Computed properties of La2Cu (Pnnm)

La2Cu was built from La2Ir (Pnnm) by replacing Ir by Cu.

The geometry is from r2SCAN (500 eV cutoff) under symmetry constraints. Values from the hybrid HSE06 follow a separate relaxation.

Computing times, on virtual CPUs of a shared AMD EPYC server
Method | k-points | One run
r2SCAN | 5×5×8 | 56 s on 1 CPU
r2SCAN+SOC | 5×5×8 | 56 s on 2 CPUs
HSE06 | 4×4×7 | 96 s on 2 CPUs
One run is the wall time to compute the 6-atom cell from scratch, at fixed geometry with those k-points, plus any analysis of its bands, orbitals and charges, which differs between methods.

The cell's proportions changed by 30% as it relaxed. A machine-learned potential finds that this structure, once disturbed, distorts and gains at least 157 meV per atom. The plasma energy is the unscreened one, from the bands' slopes on the Fermi surface, which was sampled on a fine grid of its own, and not on the k-mesh. It is not the plasmon's energy, which is shifted by transitions between bands. Among metals that have been measured, Drude fits to optical data mostly come within 10% of such values for simple and noble metals. They are up to about 40% lower for transition metals and their compounds, and lower still for strongly correlated ones. The mean over directions is a root mean square. The product ρλ of resistivity and mean free path follows from the Fermi surface alone, which was sampled on a fine grid of its own, and not on the k-mesh. It assumes one mean free path λ for all electrons, and gives neither ρ nor λ by itself. The smaller it is, the less resistivity a thin film's or wire's surfaces add. As a guide to real films it is rough: among metals that have been measured, fits to resistivity against thickness match it for some, and are larger for most, at times tenfold. The mean over directions is a harmonic one. HSE06 tends to make a metal's bands too wide and its moments too large, so a GGA is often nearer to measurement.

The crystal is orthorhombic (Pnnm). Its primitive cell in extended XYZ format, in Å:
6
Lattice="7.3991 0 0 0 6.7163 0 0 0 3.8612" pbc="T T T"
La 1.626 2.407 0
La 5.773 4.309 0
La 5.325 0.951 1.931
La 2.074 5.765 1.931
Cu 0 0 0
Cu 3.7 3.358 1.931

At 0 K, PBEsol in a DFT program finds it unstable, with imaginary vibration at the zone centre (down to 44i cm⁻¹). In r2SCAN it is unstable against its elements.

Formation energy (eV/atom): r2SCAN gives 0.088, HSE06 gives 0.084
Volume per atom (Å³): r2SCAN gives 31.98, HSE06 gives 33.42
Drude plasma energy (mean over directions), in eV: r2SCAN gives 2.55
Resistivity times mean free path, ρλ (mean over directions), in 10⁻¹⁶ Ω m²: r2SCAN gives 19.1

It has no band gap in r2SCAN, and the states at the Fermi level are mainly La d. It has none in HSE06 either. PBEsol in a DFT program disagrees on the volume per atom, giving 29.48 Å³.